Ta3Ag2 (I4/mmm)

This crystal was modelled from Ta3Au2 (I4/mmm) by replacing Au by Ag.

The geometry is from r2SCAN (VASP, 450 eV cutoff) under symmetry constraints. Values from PBEsol (VASP) and the machine-learned potential MACE-MPA-0 follow a separate relaxation.

Computing times, on virtual CPUs of a shared Intel Xeon server
Method | k-points | One run
r2SCAN (VASP) | 11×11×11 | 4.5 min on 1 CPU
PBEsol (VASP) | 11×11×11 | 89 s on 1 CPU
SCAN (VASP) | 11×11×11 | 6.4 min on 1 CPU
TM (VASP) | 11×11×11 | 4 min on 1 CPU
MACE-MPA-0 | n/a | under 1 s on 1 CPU
One run is the wall time to compute the 5-atom cell from scratch, at fixed geometry with those k-points, plus any analysis of its bands, orbitals and charges, which differs between methods.

The density of states is a broadened average over interpolated bands, and can be 20% or more from the value at the Fermi level itself.

The crystal is tetragonal (I4/mmm). Its primitive cell in extended XYZ format, in Å:
5
Lattice="0 -3.3602 0 -3.3602 0 0 1.6801 -1.6801 -7.7869" pbc="T T T"
Ta 0 0 0
Ta -1.68 -1.68 -1.521
Ta 0 -3.36 -6.266
Ag -1.68 -1.68 -4.634
Ag 0 -3.36 -3.153

Method | Formation energy (eV/atom) | Volume per atom (Å³) | Bulk modulus (GPa) | Density of states at E_F (states/eV per atom)
r2SCAN | 0.153 | 17.58 | n/a | 0.57
PBEsol | 0.116 | 17.16 | n/a | 0.59
MACE-MPA-0 | 0.160 | 17.92 | 120 | n/a

It has no band gap in r2SCAN, and the states at the Fermi level are mainly Ta d.

At 0 K, MACE-MPA-0 finds no imaginary vibration in a supercell of 80 atoms. In r2SCAN it is unstable against its elements.